BiSi2TaO8 (I-4m2)

The starting structure is that of HfSiO4 (I4_1/amd), with Hf replaced by equal parts of Bi and Ta in one ordered arrangement.

PBE: plane-wave DFT (Quantum ESPRESSO), gave the structure
HSE06@PBE: hybrid DFT (GPAW), at the PBE geometry
MACE-MPA-0: machine-learned potential, relaxed for itself

Computing times, on virtual CPUs of a shared server
Method | k-points | One run
PBE (Quantum ESPRESSO) | 6×6×6 | 2.7 min on 4 CPUs
TPSS (VASP) | 6×6×6 | not given
HSE06@PBE (GPAW) | 3×3×3 | not given
MACE-MPA-0 | n/a | under 1 s on 1 CPU
One run is the wall time to compute the 12-atom cell from scratch, at fixed geometry with those k-points, plus any analysis of its bands, orbitals and charges, which differs between methods.

The HSE06@PBE k-mesh misses a band edge, which was reached by a step of 0.51 eV along the PBE bands. Spin-orbit coupling is left out of the properties listed below, though the crystal holds Bi.

{"space_group": "I-4m2 (No. 119)", "abc_angstrom": [6.867, 6.867, 6.012], "angles": [90, 90, 90], "sites": [["O", "8i", 0, 0.1969, 0.3388], ["O", "8i", 0.3325, 0, 0.0557], ["Si", "2d", 0.5, 0, 0.25], ["Si", "2b", 0, 0, 0.5], ["Ta", "2c", 0, 0.5, 0.25], ["Bi", "2a", 0, 0, 0]]}

Ta has 8 O at 2.15 to 2.17 Å.

Band gap (eV): PBE gives 1.78, HSE06@PBE gives 3.12
Formation energy (eV/atom): PBE gives −2.345, MACE-MPA-0 gives −2.532
Volume per atom (Å³): PBE gives 11.81, MACE-MPA-0 gives 11.91
Bulk modulus (GPa): MACE-MPA-0 gives 192

In PBE the gap is direct; the valence edge is mainly O p and Bi s; the conduction edge is mainly Ta d.

At 0 K, PBE in the program VASP finds no imaginary vibration at the zone centre.